Relaxed structures: Mg4HgPbSe4Te2

Biaxial strain was applied to Mg4HgPbSe4Te2 in the (010) plane. Positive strain is tensile. Indices refer to the conventional cell of the ordered crystal (Cm). The atoms and the rest of the lattice relaxed, so that the only stress is the imposed one.

Mg4HgPbSe4Te2 (Cm), relaxed in HSE06 (VASP):
{"group": "Cm", "cell": {"a": 7.622, "b": 13.773, "c": 7.014, "beta": 90.88}, "sites": [["Hg", "2a", 0.1819, 0.5, 0.5123], ["Mg", "4b", 0.1544, 0.1826, 0.5052], ["Mg", "4b", 0.3449, 0.3223, 0.9983], ["Pb", "2a", 0.3098, 0, 0.0539], ["Se", "4b", 0.1515, 0.1926, 0.1404], ["Se", "4b", 0.3375, 0.3286, 0.6325], ["Te", "2a", 0.2128, 0.5, 0.1146], ["Te", "2a", 0.3188, 0, 0.6064]]}

Mg4HgPbSe4Te2 (Cm), -3% biaxial strain in the (010) plane, relaxed in HSE06 (VASP):
{"group": "Cm", "cell": {"a": 7.389, "b": 14.289, "c": 6.811, "beta": 90.89}, "sites": [["Hg", "2a", 0.1743, 0.5, 0.5134], ["Mg", "4b", 0.1534, 0.1825, 0.5083], ["Mg", "4b", 0.348, 0.3239, 0.9999], ["Pb", "2a", 0.3093, 0, 0.0671], ["Se", "4b", 0.1655, 0.1913, 0.1356], ["Se", "4b", 0.3268, 0.33, 0.6274], ["Te", "2a", 0.2245, 0.5, 0.1083], ["Te", "2a", 0.3043, 0, 0.6087]]}

Mg4HgPbSe4Te2 (Cm), -3% biaxial strain in the (010) plane, relaxed in PBEsol (VASP):
{"group": "Cm", "cell": {"a": 7.361, "b": 14.285, "c": 6.76, "beta": 90.94}, "sites": [["Hg", "2a", 0.1702, 0.5, 0.5127], ["Mg", "4b", 0.1526, 0.182, 0.5102], ["Mg", "4b", 0.3498, 0.3242, 0.9997], ["Pb", "2a", 0.3114, 0, 0.0708], ["Se", "4b", 0.1696, 0.1901, 0.1344], ["Se", "4b", 0.3233, 0.3315, 0.6248], ["Te", "2a", 0.226, 0.5, 0.1066], ["Te", "2a", 0.3018, 0, 0.6115]]}

Mg4HgPbSe4Te2 (Cm), -3% biaxial strain in the (010) plane, relaxed in r2SCAN (VASP):
{"group": "Cm", "cell": {"a": 7.372, "b": 14.324, "c": 6.807, "beta": 90.96}, "sites": [["Hg", "2a", 0.172, 0.5, 0.5121], ["Mg", "4b", 0.1532, 0.1826, 0.5085], ["Mg", "4b", 0.3487, 0.3236, 0.9996], ["Pb", "2a", 0.3094, 0, 0.0679], ["Se", "4b", 0.1667, 0.1914, 0.136], ["Se", "4b", 0.3265, 0.3293, 0.6275], ["Te", "2a", 0.2271, 0.5, 0.1067], ["Te", "2a", 0.3014, 0, 0.61]]}

Mg4HgPbSe4Te2 (Cm), -1.5% biaxial strain in the (010) plane, relaxed in HSE06 (VASP):
{"group": "Cm", "cell": {"a": 7.503, "b": 14.022, "c": 6.916, "beta": 90.89}, "sites": [["Hg", "2a", 0.1784, 0.5, 0.5127], ["Mg", "4b", 0.1542, 0.1826, 0.5067], ["Mg", "4b", 0.3463, 0.3231, 0.9988], ["Pb", "2a", 0.3093, 0, 0.0604], ["Se", "4b", 0.1579, 0.1922, 0.1383], ["Se", "4b", 0.3327, 0.3293, 0.63], ["Te", "2a", 0.2181, 0.5, 0.1114], ["Te", "2a", 0.3122, 0, 0.6078]]}

Mg4HgPbSe4Te2 (Cm), -1.5% biaxial strain in the (010) plane, relaxed in PBEsol (VASP):
{"group": "Cm", "cell": {"a": 7.475, "b": 14.005, "c": 6.864, "beta": 90.94}, "sites": [["Hg", "2a", 0.1754, 0.5, 0.5119], ["Mg", "4b", 0.154, 0.1821, 0.5085], ["Mg", "4b", 0.3475, 0.3234, 0.9984], ["Pb", "2a", 0.3103, 0, 0.0641], ["Se", "4b", 0.1607, 0.1912, 0.1374], ["Se", "4b", 0.3302, 0.3308, 0.6276], ["Te", "2a", 0.2183, 0.5, 0.1095], ["Te", "2a", 0.311, 0, 0.6106]]}

Mg4HgPbSe4Te2 (Cm), -1.5% biaxial strain in the (010) plane, relaxed in r2SCAN (VASP):
{"group": "Cm", "cell": {"a": 7.486, "b": 14.052, "c": 6.913, "beta": 90.96}, "sites": [["Hg", "2a", 0.1765, 0.5, 0.5114], ["Mg", "4b", 0.1541, 0.1827, 0.5068], ["Mg", "4b", 0.3469, 0.3228, 0.9983], ["Pb", "2a", 0.3088, 0, 0.0617], ["Se", "4b", 0.1587, 0.1926, 0.1388], ["Se", "4b", 0.3327, 0.3287, 0.6301], ["Te", "2a", 0.2201, 0.5, 0.1095], ["Te", "2a", 0.3097, 0, 0.6091]]}

Mg4HgPbSe4Te2 (Cm), +1.5% biaxial strain in the (010) plane, relaxed in HSE06 (VASP):
{"group": "Cm", "cell": {"a": 7.731, "b": 13.542, "c": 7.127, "beta": 90.89}, "sites": [["Hg", "2a", 0.1848, 0.5, 0.5121], ["Mg", "4b", 0.1543, 0.1827, 0.5035], ["Mg", "4b", 0.3438, 0.3217, 0.9979], ["Pb", "2a", 0.3105, 0, 0.0468], ["Se", "4b", 0.1466, 0.1926, 0.1422], ["Se", "4b", 0.3414, 0.3277, 0.6351], ["Te", "2a", 0.2084, 0.5, 0.1186], ["Te", "2a", 0.3242, 0, 0.6047]]}

Mg4HgPbSe4Te2 (Cm), +1.5% biaxial strain in the (010) plane, relaxed in PBEsol (VASP):
{"group": "Cm", "cell": {"a": 7.703, "b": 13.483, "c": 7.073, "beta": 90.94}, "sites": [["Hg", "2a", 0.1841, 0.5, 0.5116], ["Mg", "4b", 0.1552, 0.1822, 0.5049], ["Mg", "4b", 0.3438, 0.3218, 0.9973], ["Pb", "2a", 0.3096, 0, 0.0492], ["Se", "4b", 0.1472, 0.192, 0.1419], ["Se", "4b", 0.341, 0.329, 0.6334], ["Te", "2a", 0.2062, 0.5, 0.1172], ["Te", "2a", 0.3258, 0, 0.6071]]}

Mg4HgPbSe4Te2 (Cm), +1.5% biaxial strain in the (010) plane, relaxed in r2SCAN (VASP):
{"group": "Cm", "cell": {"a": 7.714, "b": 13.559, "c": 7.123, "beta": 90.96}, "sites": [["Hg", "2a", 0.1836, 0.5, 0.5104], ["Mg", "4b", 0.1543, 0.183, 0.5038], ["Mg", "4b", 0.3443, 0.3212, 0.9976], ["Pb", "2a", 0.3094, 0, 0.048], ["Se", "4b", 0.1468, 0.1933, 0.143], ["Se", "4b", 0.342, 0.3271, 0.6355], ["Te", "2a", 0.2095, 0.5, 0.1161], ["Te", "2a", 0.3225, 0, 0.6054]]}

Mg4HgPbSe4Te2 (Cm), +3% biaxial strain in the (010) plane, relaxed in HSE06 (VASP):
{"group": "Cm", "cell": {"a": 7.846, "b": 13.328, "c": 7.232, "beta": 90.89}, "sites": [["Hg", "2a", 0.3131, 0, 0.4877], ["Mg", "4b", 0.1569, 0.1789, 0.0021], ["Mg", "4b", 0.3462, 0.3173, 0.498], ["Pb", "2a", 0.1883, 0.5, 0.9591], ["Se", "4b", 0.1556, 0.1731, 0.3628], ["Se", "4b", 0.3572, 0.3079, 0.8567], ["Te", "2a", 0.1715, 0.5, 0.3968], ["Te", "2a", 0.2952, 0, 0.8775]]}

Mg4HgPbSe4Te2 (Cm), +3% biaxial strain in the (010) plane, relaxed in PBEsol (VASP):
{"group": "Cm", "cell": {"a": 7.816, "b": 13.25, "c": 7.178, "beta": 90.94}, "sites": [["Hg", "2a", 0.3133, 0, 0.4879], ["Mg", "4b", 0.1572, 0.1789, 0.0029], ["Mg", "4b", 0.3453, 0.3178, 0.4969], ["Pb", "2a", 0.1893, 0.5, 0.9575], ["Se", "4b", 0.1555, 0.1721, 0.3641], ["Se", "4b", 0.3571, 0.3084, 0.8569], ["Te", "2a", 0.1692, 0.5, 0.3948], ["Te", "2a", 0.2978, 0, 0.8783]]}

Mg4HgPbSe4Te2 (Cm), +3% biaxial strain in the (010) plane, relaxed in r2SCAN (VASP):
{"group": "Cm", "cell": {"a": 7.828, "b": 13.341, "c": 7.228, "beta": 90.96}, "sites": [["Hg", "2a", 0.314, 0, 0.4893], ["Mg", "4b", 0.1565, 0.1794, 0.0025], ["Mg", "4b", 0.3461, 0.317, 0.4977], ["Pb", "2a", 0.1895, 0.5, 0.9582], ["Se", "4b", 0.1548, 0.1737, 0.3622], ["Se", "4b", 0.3572, 0.3071, 0.8559], ["Te", "2a", 0.1729, 0.5, 0.3964], ["Te", "2a", 0.2944, 0, 0.8799]]}

Mg4HgPbSe4Te2 (Cm), +3% biaxial strain in the (010) plane, other dimensions held, relaxed in HSE06 (VASP):
{"group": "Cm", "cell": {"a": 7.846, "b": 13.767, "c": 7.232, "beta": 90.89}, "sites": [["Hg", "2a", 0.1836, 0.5, 0.5114], ["Mg", "4b", 0.1537, 0.1833, 0.503], ["Mg", "4b", 0.3436, 0.3216, 0.9995], ["Pb", "2a", 0.3119, 0, 0.0434], ["Se", "4b", 0.1476, 0.1915, 0.1417], ["Se", "4b", 0.341, 0.3276, 0.636], ["Te", "2a", 0.2078, 0.5, 0.1205], ["Te", "2a", 0.3247, 0, 0.6043]]}

Mg4HgPbSe4Te2 (Cm), +3% biaxial strain in the (010) plane, other dimensions held, relaxed in PBEsol (VASP):
{"group": "Cm", "cell": {"a": 7.816, "b": 13.736, "c": 7.178, "beta": 90.94}, "sites": [["Hg", "2a", 0.1834, 0.5, 0.5121], ["Mg", "4b", 0.1543, 0.1827, 0.504], ["Mg", "4b", 0.3435, 0.3219, 0.9991], ["Pb", "2a", 0.3115, 0, 0.0452], ["Se", "4b", 0.1486, 0.1906, 0.1408], ["Se", "4b", 0.3401, 0.3288, 0.6343], ["Te", "2a", 0.2061, 0.5, 0.1199], ["Te", "2a", 0.3259, 0, 0.6059]]}

Mg4HgPbSe4Te2 (Cm), +3% biaxial strain in the (010) plane, other dimensions held, relaxed in r2SCAN (VASP):
{"group": "Cm", "cell": {"a": 7.828, "b": 13.799, "c": 7.228, "beta": 90.96}, "sites": [["Hg", "2a", 0.182, 0.5, 0.5098], ["Mg", "4b", 0.1537, 0.1836, 0.5033], ["Mg", "4b", 0.3443, 0.3211, 0.999], ["Pb", "2a", 0.311, 0, 0.0447], ["Se", "4b", 0.1479, 0.1922, 0.1424], ["Se", "4b", 0.3417, 0.3268, 0.6364], ["Te", "2a", 0.2094, 0.5, 0.1181], ["Te", "2a", 0.3226, 0, 0.6049]]}
